Crystal record: AuNiS2 (P2/c)

This crystal was built from AuCoS2 (P2/c) by replacing Co by Ni.

Our DFT code relaxed the cell in PBEsol, with our DFT code's soft PAW datasets, plane waves to 420 eV, Gaussian smearing of 0.1 eV. A copy was also relaxed with the hybrid HSE06 (our DFT code), the machine-learned potential PET-OMat-S and r2SCAN (our DFT code).

Computing times, on virtual CPUs of a shared AMD EPYC server
Method | k-points | One run
PBEsol (our DFT code) | 5×11×6 | 49 s on 1 CPU
r2SCAN (our DFT code) | 5×11×6 | 50 s on 1 CPU
HSE06 (our DFT code) | 5×10×6 | 1.7 min on 6 CPUs
HSE06 (VASP) | 3×6×4 | not given
RPA@r2SCAN (VASP) | n/a | not given
PET-OMat-S | n/a | under 1 s on 1 CPU
PBEsol+DMFT (w2dynamics) | 10×6×6 | not given
One run is the wall time to compute the 8-atom cell from scratch, at fixed geometry with those k-points, plus any analysis of its bands, orbitals and charges, which differs between methods. The RPA's time for a cell covers about twenty starts of its program, on the primitive cell and several k-meshes, which count as one run. DMFT's k-points and times are for primitive cells, which can have fewer atoms, and one run covers its bands and all the iterations of its loop.

The properties listed below are for a state with no moment on Ni. The formation energy's elemental references include the S8 molecule. HSE06 tends to make a metal's bands too wide and its moments too large, so a GGA is often nearer to measurement. The density of states is a broadened average over interpolated bands, and can be 20% or more from the value at the Fermi level itself.

The crystal is monoclinic (P2/c). Its primitive cell in POSCAR format:
AuNiS2
1.0
6.7762 0 0.0763
0 3.3558 0
-0.7577 0 5.7653
S Ni Au
4 2 2
Direct
0.1744 0.261 0.9453
0.8256 0.739 0.0547
0.8256 0.261 0.5547
0.1744 0.739 0.4453
0 0.2515 0.25
0 0.7485 0.75
0.5 0.5 0
0.5 0.5 0.5

At 0 K, PBEsol finds no imaginary vibration at the zone centre. The RPA's numerical error is about 5 meV per atom in a crystal with a clear gap and 15 in one without, or at times three times that, so it doesn't resolve smaller differences. Its formation energies count from magnetic elements whose own energies can be 0.1 to 0.2 eV per atom off. In RPA@r2SCAN (VASP), at the PBEsol geometry and so with some strain energy, this crystal's formation energy from the elements is −0.229 eV/atom.

Property | PBEsol | HSE06 | PET-OMat-S | r2SCAN
Formation energy (eV/atom) | −0.255 | −0.178 | −0.194 | −0.282
Volume per atom (Å³) | 16.41 | 17.00 | 17.36 | 16.97
Bulk modulus (GPa) | 110 | n/a | 91 | 103
Density of states at E_F (states/eV per atom) | 0.55 | 0.50 | n/a | 0.58
Shear modulus (GPa) | 33 | n/a | 29 | 34
Debye temperature from elasticity (K) | 266 | n/a | 252 | 271
Highest phonon at Γ (cm⁻¹) | 388 | n/a | 365 | 386

It has no band gap in PBEsol, and the states at the Fermi level are mainly S p and Ni d. It has none in HSE06 either. Dynamical mean-field theory (PBEsol+DMFT in w2dynamics; U = 8.5 eV and J = 0.93 eV on Ni d; a static U of 3 eV on S p) describes the paramagnet at 600 K. Such results depend on U and J, and some true Mott insulators stay metals. The paramagnet is a Fermi liquid. It has a mass enhancement of 1.2 and no large unscreened d moment.